Relaxed structures: TiNiSn

In TiNiSn, every Sn atom was replaced by Si or Ge. Each began in the structure of TiNiSn, and the atoms and the lattice relaxed within its symmetry.

TiNiSn (F-43m), relaxed in PBEsol (VASP):
{"group": "F-43m", "cell": {"a": 5.87}, "sites": [["Ni", "4c", 0.25, 0.25, 0.25], ["Sn", "4b", 0, 0, 0.5], ["Ti", "4a", 0, 0, 0]]}

TiNiSn (F-43m), relaxed in SCAN (GPAW):
{"group": "F-43m", "cell": {"a": 5.874}, "sites": [["Ni", "4c", 0.25, 0.25, 0.25], ["Sn", "4b", 0, 0, 0.5], ["Ti", "4a", 0, 0, 0]]}

TiNiSi (F-43m), relaxed in SCAN (GPAW):
{"group": "F-43m", "cell": {"a": 5.529}, "sites": [["Ni", "4c", 0.25, 0.25, 0.25], ["Si", "4b", 0, 0, 0.5], ["Ti", "4a", 0, 0, 0]]}

TiNiGe (F-43m), held on the lattice of TiNiSn, spin-polarized, relaxed in PBEsol (VASP):
{"group": "F-43m", "cell": {"a": 5.87}, "sites": [["Ge", "4b", 0, 0, 0.5], ["Ni", "4c", 0.25, 0.25, 0.25], ["Ti", "4a", 0, 0, 0]]}

TiNiGe (F-43m), held on the lattice of TiNiSn, spin-polarized, relaxed in PBE (Quantum ESPRESSO):
{"group": "F-43m", "cell": {"a": 5.954}, "sites": [["Ge", "4b", 0, 0, 0.5], ["Ni", "4c", 0.25, 0.25, 0.25], ["Ti", "4a", 0, 0, 0]]}

TiNiGe (F-43m), held on the lattice of TiNiSn, spin-polarized, relaxed in SCAN (GPAW):
{"group": "F-43m", "cell": {"a": 5.874}, "sites": [["Ge", "4b", 0, 0, 0.5], ["Ni", "4c", 0.25, 0.25, 0.25], ["Ti", "4a", 0, 0, 0]]}
